Relaxed structures: Ti3Se4Te2

One point defect at a time was put into Ti3Se4Te2: Se vacancy (site 1 of 2); Ti vacancy (next to 6 Te). The perfect cell has 36 atoms. Its lattice was held, and the atoms relaxed.

A neutral Se vacancy (site 1 of 2) in Ti3Se4Te2 (P-3m1), 36-atom cell, relaxed in PBE+D3(BJ):
{"group": "P3m1", "cell": {"a": 7.085, "c": 18.199}, "sites": [["Se", "1a", 0, 0, 0.7577], ["Se", "1c", "2/3", "1/3", 0.5896], ["Se", "1c", "2/3", "1/3", 0.901], ["Se", "3d", 0.001, 0.5005, 0.7575], ["Se", "3d", 0.1632, 0.3264, 0.9132], ["Se", "3d", 0.1666, 0.3332, 0.5895], ["Se", "3d", 0.502, 0.0041, 0.0773], ["Te", "1a", 0, 0, 0.4335], ["Te", "1c", "2/3", "1/3", 0.2351], ["Te", "3d", 0.0015, 0.5008, 0.4331], ["Te", "3d", 0.1651, 0.3301, 0.2341], ["Ti", "1b", "1/3", "2/3", 0.3327], ["Ti", "1b", "1/3", "2/3", 0.673], ["Ti", "1b", "1/3", "2/3", 0.9949], ["Ti", "3d", 0.3331, 0.1665, 0.6737], ["Ti", "3d", 0.3338, 0.1669, 0.3346], ["Ti", "3d", 0.36, 0.18, 0.9888]]}

A neutral Ti vacancy (next to 6 Te) in Ti3Se4Te2 (P-3m1), 36-atom cell, relaxed in PBE+D3(BJ):
{"group": "P-3m1", "cell": {"a": 7.085, "c": 18.199}, "sites": [["Se", "2d", "1/3", "2/3", 0.2553], ["Se", "2d", "1/3", "2/3", 0.5758], ["Se", "6i", 0.1667, 0.3334, 0.4245], ["Se", "6i", 0.1667, 0.3334, 0.7433], ["Te", "2d", "1/3", "2/3", 0.8999], ["Te", "6i", 0.1616, 0.3232, 0.0967], ["Ti", "2c", 0, 0, 0.3406], ["Ti", "3e", 0, 0.5, 0], ["Ti", "6i", 0.0008, 0.5004, 0.3406]]}
